Mg4Pd6SbAs (C2/m)

Mg4Pd6SbAs was built from Mg2Pd3Sb (P-3m1) by replacing 50% of the Sb by As in an ordered pattern.

Method
The DFT code relaxed the cell in r2SCAN, with the DFT code's soft PAW datasets, plane waves to 500 eV, Gaussian smearing of 0.1 eV. A copy was also relaxed with the hybrid HSE06 and PBEsol.

Computing times, on virtual CPUs of a shared AMD EPYC server
Method | k-points | One run
r2SCAN | 8×8×8 | 2.5 min on 2 CPUs
PBEsol | 8×8×8 | 83 s on 2 CPUs
r2SCAN+SOC | 8×8×8 | 2.5 min on 12 CPUs
HSE06 | 8×8×8 | 2.1 min on 16 CPUs
One run is the wall time to compute the 12-atom cell from scratch, at fixed geometry with those k-points, plus any analysis of its bands, orbitals and charges, which differs between methods.

HSE06 tends to make a metal's bands too wide and its moments too large, so a GGA is often nearer to measurement. The density of states is a broadened average over interpolated bands, and can be 20% or more from the value at the Fermi level itself.

Structure
The crystal is monoclinic (C2/m). Its primitive cell in POSCAR format:
Mg4Pd6SbAs
1.0
2.2548 3.9054 0
2.2597 -3.9082 -5.4836
-2.2511 3.9033 -5.4766
Mg Pd As Sb
4 6 1 1
Direct
0.3341 0.753 0.0848
0.3333 0.2522 0.5855
0.6667 0.2478 0.9145
0.6659 0.747 0.4152
0 0.9948 0.9947
0 0.5052 0.5053
0.3373 0.5052 0.8305
0.3258 0.9931 0.3416
0.6742 0.5069 0.1584
0.6627 0.9948 0.6695
0 0.75 0.75
0 0.25 0.25

Properties
Property | r2SCAN | HSE06 | PBEsol
Formation energy (eV/atom) | −0.618 | −0.790 | −0.620
Volume per atom (Å³) | 16.09 | 16.09 | 15.85
Bulk modulus (GPa) | n/a | n/a | 119
Density of states within 0.4 eV of E_F (states/eV per atom) | 0.33 | 0.27 | 0.35
Shear modulus (GPa) | n/a | n/a | 34

It has no band gap in r2SCAN. It has none in HSE06 either. The machine-learned potential SevenNet-l3i5 disagrees on the shear modulus, giving 16 GPa.

Stability
At 0 K, r2SCAN finds no imaginary vibration at the zone centre, though the machine-learned potential SevenNet-l3i5 finds a vibration that is very soft or unstable.